Relaxed structures: Fe4Co2PtNi3

Hydrostatic pressure was applied to Fe4Co2PtNi3. The atoms and the lattice relaxed at each pressure.

Fe4Co2PtNi3 (Amm2), spin-polarized, relaxed in PBEsol (VASP):
{"group": "Amm2", "cell": {"a": 3.536, "b": 3.583, "c": 17.733}, "sites": [["Co", "2b", 0.5, 0, 0.096], ["Co", "2b", 0.5, 0, 0.6997], ["Fe", "2a", 0, 0, 0.4025], ["Fe", "2a", 0, 0, 0.5968], ["Fe", "2a", 0, 0, 0.8036], ["Fe", "2a", 0, 0, 0.9976], ["Ni", "2b", 0.5, 0, 0.3045], ["Ni", "2b", 0.5, 0, 0.4979], ["Ni", "2b", 0.5, 0, 0.9011], ["Pt", "2a", 0, 0, 0.2003]]}

Fe4Co2PtNi3 (Amm2), at 3 GPa, spin-polarized, relaxed in r2SCAN (VASP):
{"group": "Amm2", "cell": {"a": 3.473, "b": 3.665, "c": 18.089}, "sites": [["Co", "2b", 0.5, 0, 0.095], ["Co", "2b", 0.5, 0, 0.7027], ["Fe", "2a", 0, 0, 0.4016], ["Fe", "2a", 0, 0, 0.5981], ["Fe", "2a", 0, 0, 0.8026], ["Fe", "2a", 0, 0, 0.9969], ["Ni", "2b", 0.5, 0, 0.3048], ["Ni", "2b", 0.5, 0, 0.4971], ["Ni", "2b", 0.5, 0, 0.9005], ["Pt", "2a", 0, 0, 0.2007]]}

Fe4Co2PtNi3 (Amm2), at 3 GPa, spin-polarized, relaxed in PBEsol (VASP):
{"group": "Amm2", "cell": {"a": 3.523, "b": 3.564, "c": 17.646}, "sites": [["Co", "2b", 0.5, 0, 0.096], ["Co", "2b", 0.5, 0, 0.6997], ["Fe", "2a", 0, 0, 0.4025], ["Fe", "2a", 0, 0, 0.5966], ["Fe", "2a", 0, 0, 0.8038], ["Fe", "2a", 0, 0, 0.9976], ["Ni", "2b", 0.5, 0, 0.3045], ["Ni", "2b", 0.5, 0, 0.4979], ["Ni", "2b", 0.5, 0, 0.9011], ["Pt", "2a", 0, 0, 0.2003]]}

Fe4Co2PtNi3 (Amm2), at 6 GPa, spin-polarized, relaxed in r2SCAN (VASP):
{"group": "Amm2", "cell": {"a": 3.489, "b": 3.633, "c": 17.904}, "sites": [["Co", "2b", 0.5, 0, 0.0954], ["Co", "2b", 0.5, 0, 0.7016], ["Fe", "2a", 0, 0, 0.402], ["Fe", "2a", 0, 0, 0.5976], ["Fe", "2a", 0, 0, 0.8029], ["Fe", "2a", 0, 0, 0.9971], ["Ni", "2b", 0.5, 0, 0.3047], ["Ni", "2b", 0.5, 0, 0.4973], ["Ni", "2b", 0.5, 0, 0.9007], ["Pt", "2a", 0, 0, 0.2008]]}

Fe4Co2PtNi3 (Amm2), at 6 GPa, spin-polarized, relaxed in PBEsol (VASP):
{"group": "Amm2", "cell": {"a": 3.512, "b": 3.546, "c": 17.559}, "sites": [["Co", "2b", 0.5, 0, 0.0959], ["Co", "2b", 0.5, 0, 0.6998], ["Fe", "2a", 0, 0, 0.4025], ["Fe", "2a", 0, 0, 0.5964], ["Fe", "2a", 0, 0, 0.8039], ["Fe", "2a", 0, 0, 0.9976], ["Ni", "2b", 0.5, 0, 0.3046], ["Ni", "2b", 0.5, 0, 0.4979], ["Ni", "2b", 0.5, 0, 0.9011], ["Pt", "2a", 0, 0, 0.2002]]}

Fe4Co2PtNi3 (Amm2), at 9 GPa, spin-polarized, relaxed in r2SCAN (VASP):
{"group": "Amm2", "cell": {"a": 3.492, "b": 3.606, "c": 17.78}, "sites": [["Co", "2b", 0.5, 0, 0.0957], ["Co", "2b", 0.5, 0, 0.7009], ["Fe", "2a", 0, 0, 0.4022], ["Fe", "2a", 0, 0, 0.5973], ["Fe", "2a", 0, 0, 0.8032], ["Fe", "2a", 0, 0, 0.9971], ["Ni", "2b", 0.5, 0, 0.3047], ["Ni", "2b", 0.5, 0, 0.4974], ["Ni", "2b", 0.5, 0, 0.9007], ["Pt", "2a", 0, 0, 0.2008]]}

Fe4Co2PtNi3 (Amm2), at 9 GPa, spin-polarized, relaxed in PBEsol (VASP):
{"group": "Amm2", "cell": {"a": 3.503, "b": 3.529, "c": 17.471}, "sites": [["Co", "2b", 0.5, 0, 0.0959], ["Co", "2b", 0.5, 0, 0.6998], ["Fe", "2a", 0, 0, 0.4025], ["Fe", "2a", 0, 0, 0.5962], ["Fe", "2a", 0, 0, 0.8041], ["Fe", "2a", 0, 0, 0.9977], ["Ni", "2b", 0.5, 0, 0.3047], ["Ni", "2b", 0.5, 0, 0.4979], ["Ni", "2b", 0.5, 0, 0.9012], ["Pt", "2a", 0, 0, 0.2002]]}

Fe4Co2PtNi3 (Amm2), at 12 GPa, spin-polarized, relaxed in r2SCAN (VASP):
{"group": "Amm2", "cell": {"a": 3.486, "b": 3.588, "c": 17.688}, "sites": [["Co", "2b", 0.5, 0, 0.0957], ["Co", "2b", 0.5, 0, 0.7007], ["Fe", "2a", 0, 0, 0.4022], ["Fe", "2a", 0, 0, 0.597], ["Fe", "2a", 0, 0, 0.8034], ["Fe", "2a", 0, 0, 0.9971], ["Ni", "2b", 0.5, 0, 0.3047], ["Ni", "2b", 0.5, 0, 0.4975], ["Ni", "2b", 0.5, 0, 0.9008], ["Pt", "2a", 0, 0, 0.2008]]}

Fe4Co2PtNi3 (Amm2), at 12 GPa, spin-polarized, relaxed in PBEsol (VASP):
{"group": "Amm2", "cell": {"a": 3.495, "b": 3.514, "c": 17.384}, "sites": [["Co", "2b", 0.5, 0, 0.0958], ["Co", "2b", 0.5, 0, 0.6998], ["Fe", "2a", 0, 0, 0.4025], ["Fe", "2a", 0, 0, 0.596], ["Fe", "2a", 0, 0, 0.8043], ["Fe", "2a", 0, 0, 0.9977], ["Ni", "2b", 0.5, 0, 0.3047], ["Ni", "2b", 0.5, 0, 0.4978], ["Ni", "2b", 0.5, 0, 0.9012], ["Pt", "2a", 0, 0, 0.2002]]}
